Relaxed structures: GeBi3SbTe7

In GeBi3SbTe7, every Te atom was replaced by S or Se. Each began in the structure of GeBi3SbTe7, and the atoms and the lattice relaxed within its symmetry.

GeBi3SbSe7 (P3m1), relaxed in rev-vdW-DF2 (VASP):
{"group": "P3m1", "cell": {"a": 4.117, "c": 22.451}, "sites": [["Bi", "1b", "1/3", "2/3", 0.1551], ["Bi", "1b", "1/3", "2/3", 0.4144], ["Bi", "1c", "2/3", "1/3", 0.5888], ["Ge", "1a", 0, 0, 0.9968], ["Sb", "1c", "2/3", "1/3", 0.8435], ["Se", "1a", 0, 0, 0.2267], ["Se", "1a", 0, 0, 0.5018], ["Se", "1a", 0, 0, 0.7753], ["Se", "1b", "1/3", "2/3", 0.6605], ["Se", "1b", "1/3", "2/3", 0.9271], ["Se", "1c", "2/3", "1/3", 0.067], ["Se", "1c", "2/3", "1/3", 0.3429]]}
